Relaxed structures: Au2CuSb

In Au2CuSb, every Cu atom was replaced by Li or Ag. Each began in the structure of Au2CuSb, and the atoms and the lattice relaxed within its symmetry.

Au2CuSb (P4/mmm), unstable to distortion according to a learned potential, relaxed in r2SCAN (VASP):
{"group": "P4/mmm", "cell": {"a": 3.198, "c": 7.172}, "sites": [["Au", "2h", 0.5, 0.5, 0.2014], ["Cu", "1a", 0, 0, 0], ["Sb", "1b", 0, 0, 0.5]]}

Au2CuSb (P4/mmm), unstable to distortion according to a learned potential, relaxed in PBEsol (VASP):
{"group": "P4/mmm", "cell": {"a": 3.191, "c": 6.969}, "sites": [["Au", "2h", 0.5, 0.5, 0.205], ["Cu", "1a", 0, 0, 0], ["Sb", "1b", 0, 0, 0.5]]}

Au2CuSb (P4/mmm), unstable to distortion according to a learned potential, relaxed in LDA (SIESTA):
{"group": "P4/mmm", "cell": {"a": 3.138, "c": 7.09}, "sites": [["Au", "2h", 0.5, 0.5, 0.2031], ["Cu", "1a", 0, 0, 0], ["Sb", "1b", 0, 0, 0.5]]}

Au2LiSb (P4/mmm), unstable to distortion according to a learned potential, relaxed in PBEsol (VASP):
{"group": "P4/mmm", "cell": {"a": 3.529, "c": 5.839}, "sites": [["Au", "2h", 0.5, 0.5, 0.2331], ["Li", "1a", 0, 0, 0], ["Sb", "1b", 0, 0, 0.5]]}

Au2LiSb (P4/mmm), unstable to distortion according to a learned potential, relaxed in LDA (SIESTA) (doubtful: it relaxed to a cell whose proportions differ from the given one's by over 8%):
{"group": "P4/mmm", "cell": {"a": 3.439, "c": 6.005}, "sites": [["Au", "2h", 0.5, 0.5, 0.2253], ["Li", "1a", 0, 0, 0], ["Sb", "1b", 0, 0, 0.5]]}

Au2AgSb (P4/mmm), relaxed in r2SCAN (VASP):
{"group": "P4/mmm", "cell": {"a": 3.666, "c": 5.823}, "sites": [["Ag", "1a", 0, 0, 0], ["Au", "2h", 0.5, 0.5, 0.2417], ["Sb", "1b", 0, 0, 0.5]]}

Au2AgSb (P4/mmm), relaxed in PBEsol (VASP):
{"group": "P4/mmm", "cell": {"a": 3.607, "c": 5.802}, "sites": [["Ag", "1a", 0, 0, 0], ["Au", "2h", 0.5, 0.5, 0.2411], ["Sb", "1b", 0, 0, 0.5]]}

Au2AgSb (P4/mmm), relaxed in LDA (SIESTA):
{"group": "P4/mmm", "cell": {"a": 3.545, "c": 5.909}, "sites": [["Ag", "1a", 0, 0, 0], ["Au", "2h", 0.5, 0.5, 0.2377], ["Sb", "1b", 0, 0, 0.5]]}
